Relaxed structures: Hg2ZnTe3

In Hg2ZnTe3, one Te atom in 12 (site 5 of 6) was replaced by As, Sb or Bi. All runs used one cell of 24 atoms, in which the atoms and the lattice relaxed.

As substituting for Te (site 5 of 6) in Hg2ZnTe3 (P1), 1 in 12, relaxed in r2SCAN:
24
Lattice="0.0032 -8.9494 -0.0284 2.6227 4.4505 -7.3133 9.1711 2.2573 7.3302" pbc="T T T"
Hg 5.294 -0.037 -3.733
Hg 5.288 4.503 -3.728
Te 7.967 -0.014 -2.825
Te 7.961 4.457 -2.809
Te 3.925 -2.249 -2.672
Te 3.945 2.227 -2.717
Hg 7.77 -4.231 0.024
Hg 7.796 -0.233 0.046
Hg 3.973 -6.708 0.112
Hg 4.247 -2.243 0.206
Te 2.46 -4.429 0.778
Te 2.472 -0.05 0.787
Te 10.582 -0.007 0.813
Te 10.557 4.469 0.813
Te 6.613 2.235 1.013
As 6.598 -2.235 1.153
Zn 6.531 -6.702 3.63
Zn 6.564 -2.222 3.602
Hg 10.462 0.013 3.642
Hg 10.478 4.476 3.641
Te 9.027 -2.238 4.607
Te 9.015 2.249 4.628
Zn 9.126 -6.697 7.258
Zn 9.11 -2.21 7.257

As substituting for Te (site 5 of 6) in Hg2ZnTe3 (P1), 1 in 12, relaxed in PBEsol:
24
Lattice="0.0022 -8.8747 -0.0298 2.5957 4.4124 -7.2471 9.0871 2.2407 7.2693" pbc="T T T"
Hg 5.246 -0.037 -3.695
Hg 5.24 4.463 -3.689
Te 7.89 -0.011 -2.79
Te 7.885 4.418 -2.774
Te 3.884 -2.231 -2.651
Te 3.905 2.208 -2.699
Hg 7.709 -4.216 0.032
Hg 3.93 -6.652 0.093
Hg 7.735 -0.208 0.055
Hg 4.194 -2.223 0.187
Te 2.445 -4.391 0.773
Te 2.455 -0.051 0.784
Te 10.483 -0.006 0.815
Te 10.458 4.432 0.816
Te 6.548 2.218 1.004
As 6.537 -2.215 1.129
Zn 6.464 -6.644 3.601
Zn 6.495 -2.202 3.563
Hg 10.36 0.013 3.621
Hg 10.372 4.444 3.62
Te 8.939 -2.217 4.57
Te 8.931 2.231 4.59
Zn 9.044 -6.638 7.199
Zn 9.032 -2.19 7.2

Sb substituting for Te (site 5 of 6) in Hg2ZnTe3 (P1), 1 in 12, relaxed in r2SCAN:
24
Lattice="-0.0004 -8.946 -0.0282 2.6743 4.4501 -7.4079 9.206 2.2598 7.3748" pbc="T T T"
Hg 5.316 -0.022 -3.798
Hg 5.312 4.479 -3.813
Te 8.025 -0.016 -2.914
Te 8.017 4.469 -2.891
Te 3.948 -2.251 -2.765
Te 3.983 2.228 -2.745
Hg 7.917 -4.298 -0.077
Zn 11.821 -2.234 -0.106
Hg 7.925 -0.145 -0.068
Hg 4.003 -6.712 0.088
Hg 4.142 -2.239 0.099
Te 2.474 -4.453 0.802
Te 2.46 -0.026 0.79
Te 10.664 0.006 0.79
Te 10.669 4.463 0.806
Te 6.653 2.239 1.008
Sb 6.618 -2.228 1.143
Hg 10.503 0.02 3.633
Zn 6.58 2.246 3.672
Hg 10.538 4.473 3.651
Zn 6.615 -2.211 3.761
Te 9.097 -2.233 4.673
Te 9.058 2.252 4.656
Zn 9.175 -2.214 7.329

Sb substituting for Te (site 5 of 6) in Hg2ZnTe3 (P1), 1 in 12, relaxed in PBEsol:
24
Lattice="-0.0013 -8.9007 -0.0335 2.6293 4.4232 -7.3189 9.132 2.2538 7.32" pbc="T T T"
Hg 5.269 -0.024 -3.732
Hg 5.264 4.458 -3.739
Te 7.941 -0.017 -2.854
Te 7.933 4.444 -2.828
Te 3.901 -2.239 -2.731
Te 3.934 2.214 -2.721
Hg 7.846 -4.305 -0.034
Hg 7.852 -0.117 -0.023
Hg 3.953 -6.68 0.067
Hg 4.072 -2.224 0.098
Te 2.457 -4.435 0.8
Te 2.44 -0.022 0.796
Te 10.559 0.008 0.806
Te 10.566 4.441 0.825
Te 6.581 2.229 1.008
Sb 6.547 -2.218 1.123
Hg 10.406 0.022 3.622
Hg 10.431 4.457 3.644
Zn 6.552 -2.197 3.727
Zn 6.519 2.237 3.652
Te 9.018 -2.217 4.636
Te 8.982 2.242 4.623
Zn 9.074 -6.644 7.242
Zn 9.106 -2.197 7.273

Bi substituting for Te (site 5 of 6) in Hg2ZnTe3 (P1), 1 in 12, relaxed in r2SCAN:
24
Lattice="0.0023 -8.9346 -0.0184 2.6956 4.4517 -7.4652 9.2223 2.2462 7.4026" pbc="T T T"
Hg 5.299 -0.008 -3.853
Hg 5.297 4.457 -3.887
Te 8.038 -0.026 -2.977
Te 8.026 4.476 -2.95
Te 3.963 -2.251 -2.811
Te 3.995 2.229 -2.754
Hg 7.983 -4.324 -0.129
Zn 11.857 -2.233 -0.122
Hg 7.985 -0.109 -0.144
Hg 4.145 -2.233 0.042
Hg 4.011 -6.706 0.103
Te 2.491 -4.445 0.808
Te 2.46 -0.029 0.777
Te 10.701 0.002 0.788
Te 10.717 4.448 0.799
Te 6.673 2.233 0.996
Bi 6.657 -2.22 1.197
Hg 10.523 0.021 3.638
Zn 6.61 2.232 3.671
Hg 10.568 4.452 3.652
Zn 6.634 -2.214 3.91
Te 9.138 -2.239 4.719
Te 9.074 2.243 4.676
Zn 9.209 -2.231 7.38

Bi substituting for Te (site 5 of 6) in Hg2ZnTe3 (P1), 1 in 12, relaxed in PBEsol:
24
Lattice="0.0017 -8.8655 -0.0391 2.6612 4.4 -7.3849 9.1541 2.2466 7.3568" pbc="T T T"
Hg 5.272 -0.018 -3.793
Hg 5.267 4.424 -3.813
Te 7.971 -0.032 -2.935
Te 7.952 4.437 -2.885
Te 3.924 -2.239 -2.782
Te 3.954 2.203 -2.737
Hg 7.926 -4.32 -0.102
Zn 11.755 -2.217 -0.115
Hg 7.935 -0.068 -0.118
Hg 4.063 -2.214 0.042
Hg 3.965 -6.655 0.054
Te 2.47 -4.42 0.805
Te 2.437 -0.022 0.787
Te 10.61 0 0.799
Te 10.625 4.413 0.822
Te 6.602 2.214 0.998
Bi 6.583 -2.201 1.165
Hg 10.445 0.025 3.625
Hg 10.475 4.43 3.65
Zn 6.559 2.222 3.656
Zn 6.585 -2.175 3.858
Te 9.007 2.231 4.647
Te 9.068 -2.212 4.68
Zn 9.143 -2.193 7.321
